Crystal record: CdAsS2Br (C2/m)

CdAsS2Br was derived from CdBiS2Br (C2/m) by replacing Bi by As.

Structure relaxed by r2SCAN in our DFT code. Also run on that structure: the hybrid HSE06 (our DFT code) and Hartree-Fock+SOC (our DFT code). Relaxed separately: PBEsol (our DFT code).

Computing times, on virtual CPUs of a shared AMD EPYC server
Method | k-points | One run
r2SCAN (our DFT code) | 7×7×3 | 83 s on 1 CPU
PBEsol (our DFT code) | 7×7×3 | 46 s on 1 CPU
r2SCAN+D4 (our DFT code) | 7×7×3 | 51 s on 1 CPU
rMS-RPBEl (VASP) | 7×7×3 | not given
HSE06 (our DFT code) | 4×4×2 | 61 s on 2 CPUs
Hartree-Fock+SOC (our DFT code) | 4×4×2 | 12 min on 4 CPUs
One run is the wall time to compute the 10-atom cell from scratch, at fixed geometry with those k-points, plus any analysis of its bands, orbitals and charges, which differs between methods.

The formation energy's elemental references include the Br2 molecule and the S8 molecule. Hartree-Fock is exact exchange with no correlation, and so no screening. Hartree-Fock typically makes a semiconductor's gap 5.9 eV too wide.

Property | r2SCAN | HSE06 | PBEsol | Hartree-Fock+SOC
Band gap (eV) | 1.22 | 1.75 | 1.13 | 7.64
Formation energy (eV/atom) | −0.563 | n/a | −0.483 | n/a
Volume per atom (Å³) | 24.23 | n/a | 22.68 | n/a
Harmonic-mean electron mass (m_e) | 0.399 | n/a | 0.325 | n/a
Harmonic-mean hole mass (m_e) | 0.84 | n/a | 0.81 | n/a
Highest TO phonon at Γ (cm⁻¹) | 369 | n/a | 351 | n/a

In r2SCAN the gap is nearly direct; the valence edge is mainly S p. rMS-RPBEl in the program VASP disagrees on the harmonic-mean hole mass, giving 1.36 m_e.

At 0 K, r2SCAN finds a vibration that is very soft or unstable.

The crystal is monoclinic, C2/m (No. 12), with a = 13.067 Å, b = 3.767 Å, c = 9.850 Å, β = 91.6°. Its sites are S 4i (0.0931, 0, 0.764), 4i (0.6470, 0, 0.048); Br 4i (0.3700, 0, 0.591); Cd 2a (0, 0, 0), 2c (0, 0, 1/2); As 4i (0.2961, 0, 0.167). As has 5 S at 2.26 to 2.93 Å.